Trigonal InWAs3 from first principles

InWAs3 was modelled from LaWN3 (R3c) by replacing N by As, then replacing La by In.

Structure relaxed by PBEsol in the program VASP. Relaxed separately: the machine-learned potential PET-MAD-S 1.6.

Computing times, on virtual CPUs of a shared server
Method | k-points | One run
PBEsol (VASP) | 5×5×5 | 2.1 min on 1 CPU
TPSS (VASP) | 5×5×5 | 5.8 min on 1 CPU
PET-MAD-S 1.6 | n/a | under 1 s on 1 CPU
One run is the wall time to compute the 10-atom cell from scratch, at fixed geometry with those k-points, plus any analysis of its bands, orbitals and charges, which differs between methods.

A machine-learned potential finds that this structure, once disturbed, distorts and gains at least 40 meV per atom. The density of states is a broadened average over interpolated bands, and can be 20% or more from the value at the Fermi level itself.

data_InWAs3
_symmetry_space_group_name_H-M 'R-3c'
_symmetry_Int_Tables_number 167
_cell_length_a 6.929
_cell_length_b 6.929
_cell_length_c 15.341
_cell_angle_alpha 90
_cell_angle_beta 90
_cell_angle_gamma 120
loop_
_atom_site_label
_atom_site_fract_x
_atom_site_fract_y
_atom_site_fract_z
As1 0 0.3891 0.25
In1 0 0 0.25
W1 0 0 0

Property | PBEsol | PET-MAD-S 1.6
Formation energy (eV/atom) | 0.206 | 0.151
Volume per atom (Å³) | 21.26 | 21.86
Density of states at E_F (states/eV per atom) | 0.50 | n/a

It has no band gap in PBEsol, and the states at the Fermi level are mainly W d and As p.

At 0 K, PET-MAD-S 1.6 finds it unstable against strain. In PBEsol it is unstable against its elements.